Relaxed structures from a DFT study of S on Se's site in As2Se3 (C2/m)

They can include metastable forms and reference structures, such as a clean host or a free molecule. Learned potentials proposed many of the starting structures, and made any amorphous part.

A periodic cell (As20SSe29), relaxed in HSE06:
50
Lattice="-0.8078 0 9.4708 6.8407 -9.333 0.0162 6.8407 9.333 0.0162" pbc="T T T"
Se 4.993 -5.588 0.291
Se 4.987 -1.847 0.306
Se 11.856 0 0.295
Se 4.987 1.853 0.3
Se 5.002 5.588 0.288
As 9.562 -3.742 1.341
As 2.685 -1.851 1.333
As 9.564 -0.002 1.335
As 2.684 1.859 1.32
As 9.554 3.738 1.346
Se 7.099 -7.44 2.717
Se 7.117 -3.717 2.737
Se 7.134 0 2.732
Se 7.115 3.718 2.741
Se 7.097 7.441 2.717
S 3.286 -0.001 3.144
Se 3.447 -3.721 3.212
Se 10.314 -1.874 3.225
Se 10.309 1.872 3.223
Se 3.452 3.718 3.209
As 1.25 0 4.023
As 8.068 -5.593 4.078
As 8.092 -1.865 4.085
As 8.089 1.861 4.089
As 8.063 5.597 4.083
As 4.799 -5.594 5.413
As 4.8 -1.859 5.42
As 11.639 0.005 5.435
As 4.801 1.854 5.418
As 4.795 5.594 5.404
Se 9.43 -3.743 6.307
Se 2.577 -1.864 6.289
Se 9.426 0.002 6.316
Se 2.577 1.863 6.286
Se 9.429 3.748 6.314
Se 5.777 -3.709 6.75
Se 5.773 3.708 6.743
Se 5.77 7.458 6.743
Se 5.774 -7.455 6.755
Se 5.761 -0.002 6.787
As 3.326 -3.713 8.196
As 10.188 -1.867 8.189
As 3.32 -0.004 8.17
As 10.183 1.869 8.185
As 3.33 3.711 8.182
Se 7.877 -5.604 9.217
Se 7.902 -1.869 9.227
Se 1.026 0.001 9.205
Se 7.9 1.869 9.232
Se 7.878 5.604 9.228

A periodic cell (As20SSe29, charge -2), relaxed in HSE06:
50
Lattice="-0.8078 0 9.4708 6.8407 -9.333 0.0162 6.8407 9.333 0.0162" pbc="T T T"
Se 11.905 0.001 0.204
Se 5.04 -5.492 0.323
Se 5.008 -1.852 0.27
Se 5.006 1.853 0.272
Se 5.04 5.493 0.324
As 9.605 -3.772 1.232
As 9.604 3.771 1.233
As 9.641 -0.001 1.35
As 2.788 -1.669 1.477
As 2.787 1.669 1.477
Se 7.063 -7.459 2.779
Se 7.152 -3.732 2.841
Se 7.259 -0.002 2.751
Se 7.152 3.731 2.841
Se 7.068 7.459 2.779
S 3.499 0.001 2.896
Se 10.445 -1.88 3.198
Se 10.443 1.876 3.203
Se 3.496 -3.65 3.287
Se 3.492 3.645 3.288
As 8.115 -5.611 4.149
As 8.244 -1.879 4.098
As 8.24 1.876 4.098
As 8.12 5.61 4.151
As 0.645 0 4.28
As 11.975 -0.002 5.144
As 4.776 -5.573 5.317
As 4.782 5.57 5.317
As 4.724 -1.86 5.432
As 4.721 1.858 5.433
Se 9.42 -3.712 6.218
Se 9.415 3.713 6.221
Se 2.517 -1.85 6.327
Se 2.514 1.851 6.331
Se 9.208 -0.002 6.532
Se 5.779 -7.475 6.632
Se 5.781 7.471 6.633
Se 5.788 -3.71 6.668
Se 5.79 3.707 6.667
Se 5.682 -0.001 6.814
As 10.135 -1.734 8.021
As 10.133 1.73 8.02
As 3.298 -0.002 8.134
As 3.334 -3.714 8.257
As 3.332 3.71 8.257
Se 7.887 -5.503 9.156
Se 1.011 -0.003 9.246
Se 7.887 5.5 9.16
Se 7.929 -1.874 9.27
Se 7.927 1.871 9.271

A periodic cell (As20SSe29, charge +2), relaxed in DD-RSH-CAM:
50
Lattice="-0.8078 0 9.4708 6.8407 -9.333 0.0162 6.8407 9.333 0.0162" pbc="T T T"
Se 4.923 -5.535 0.246
Se 11.823 0.104 0.17
Se 5.09 1.771 0.288
Se 5.119 5.723 0.294
Se 4.972 -1.924 0.453
As 2.729 1.842 1.171
As 2.607 -1.89 1.298
As 9.505 0.023 1.282
As 9.686 -3.709 1.433
As 9.445 3.73 1.432
Se 7.068 -7.477 2.644
Se 7.197 -3.794 2.721
Se 7.063 3.679 2.75
Se 6.901 7.427 2.652
Se 7.165 -0.012 2.772
Se 3.321 -3.744 3.077
Se 10.315 1.954 3.155
Se 10.353 -1.886 3.302
Se 3.508 3.607 3.287
S 2.995 -0.235 3.917
As 8.107 -5.654 4.091
As 8.096 -1.897 4.096
As 0.7 -0.035 4.087
As 7.954 5.578 4.064
As 8.129 1.853 4.154
As 4.748 5.614 5.336
As 4.765 -5.549 5.4
As 5.325 -1.84 5.393
As 11.604 0.027 5.418
As 4.912 1.88 5.428
Se 2.861 -1.652 5.665
Se 9.354 0.021 6.226
Se 9.368 3.858 6.209
Se 9.409 -3.825 6.354
Se 2.714 1.879 6.432
Se 5.829 3.762 6.723
Se 5.716 7.474 6.716
Se 5.676 -7.408 6.769
Se 5.823 -3.72 6.842
Se 5.981 0.023 6.826
As 10.034 1.849 8.078
As 3.447 3.732 8.081
As 10.219 -1.89 8.231
As 3.438 0.05 8.197
As 3.337 -3.688 8.342
Se 1.087 0.06 9.034
Se 7.765 1.753 9.214
Se 7.806 5.736 9.233
Se 7.971 -5.665 9.256
Se 7.901 -1.972 9.338

A periodic cell (As20SSe29), relaxed in DD-RSH-CAM:
50
Lattice="-0.8078 0 9.4708 6.8407 -9.333 0.0162 6.8407 9.333 0.0162" pbc="T T T"
Se 4.999 -5.588 0.289
Se 4.994 -1.847 0.304
Se 11.862 0 0.292
Se 4.994 1.852 0.298
Se 5.007 5.587 0.286
As 9.557 -3.743 1.343
As 2.681 -1.85 1.337
As 9.56 -0.002 1.338
As 2.68 1.858 1.324
As 9.549 3.739 1.348
Se 7.102 -7.44 2.718
Se 7.12 -3.717 2.739
Se 7.138 0 2.734
Se 7.119 3.718 2.743
Se 7.1 7.441 2.718
Se 3.453 -3.72 3.217
Se 10.321 -1.874 3.23
S 3.286 -0.001 3.151
Se 10.315 1.872 3.228
Se 3.458 3.717 3.214
As 1.249 0.001 4.035
As 8.069 -5.594 4.088
As 8.094 -1.865 4.095
As 8.091 1.861 4.1
As 8.065 5.598 4.094
As 4.798 -5.594 5.402
As 4.8 -1.86 5.411
As 11.638 0.005 5.425
As 4.8 1.855 5.409
As 4.793 5.595 5.392
Se 9.423 -3.743 6.302
Se 2.571 -1.863 6.283
Se 9.42 0.002 6.311
Se 2.571 1.863 6.28
Se 9.423 3.748 6.308
Se 5.775 -3.709 6.748
Se 5.77 3.708 6.742
Se 5.767 7.457 6.742
Se 5.771 -7.455 6.754
Se 5.758 -0.002 6.785
As 3.33 -3.713 8.193
As 10.192 -1.868 8.186
As 3.324 -0.003 8.168
As 10.188 1.87 8.182
As 3.334 3.711 8.179
Se 7.872 -5.604 9.218
Se 7.897 -1.869 9.229
Se 1.02 0.001 9.207
Se 7.895 1.869 9.234
Se 7.872 5.604 9.228

A periodic cell (As20SSe29, charge -2), relaxed in DD-RSH-CAM:
50
Lattice="-0.8078 0 9.4708 6.8407 -9.333 0.0162 6.8407 9.333 0.0162" pbc="T T T"
Se 11.91 0 0.199
Se 5.045 -5.501 0.314
Se 5.016 -1.851 0.265
Se 5.014 1.851 0.266
Se 5.045 5.502 0.315
As 9.602 -3.771 1.238
As 9.601 3.77 1.24
As 9.634 0 1.351
As 2.783 -1.674 1.476
As 2.781 1.674 1.477
Se 7.07 -7.455 2.774
Se 7.163 -3.734 2.84
Se 7.267 -0.002 2.756
Se 7.163 3.733 2.84
Se 7.076 7.455 2.774
S 3.49 0.001 2.904
Se 10.457 -1.88 3.202
Se 10.455 1.877 3.208
Se 3.509 -3.653 3.286
Se 3.505 3.648 3.288
As 8.251 -1.878 4.115
As 8.246 1.876 4.115
As 8.123 -5.61 4.163
As 8.128 5.608 4.165
As 0.648 0 4.273
As 11.947 -0.002 5.149
As 4.771 -5.571 5.302
As 4.777 5.568 5.303
As 4.722 -1.86 5.419
As 4.719 1.857 5.419
Se 9.411 -3.716 6.216
Se 9.406 3.716 6.22
Se 2.509 -1.852 6.321
Se 2.508 1.852 6.326
Se 9.204 -0.002 6.526
Se 5.766 -7.472 6.634
Se 5.772 7.469 6.634
Se 5.779 -3.71 6.67
Se 5.781 3.706 6.669
Se 5.679 0 6.811
As 10.144 -1.743 8.026
As 10.142 1.739 8.026
As 3.305 -0.002 8.135
As 3.332 3.708 8.25
As 3.334 -3.711 8.25
Se 7.881 -5.513 9.165
Se 7.881 5.51 9.169
Se 7.924 -1.873 9.273
Se 1.007 -0.003 9.251
Se 7.922 1.87 9.274
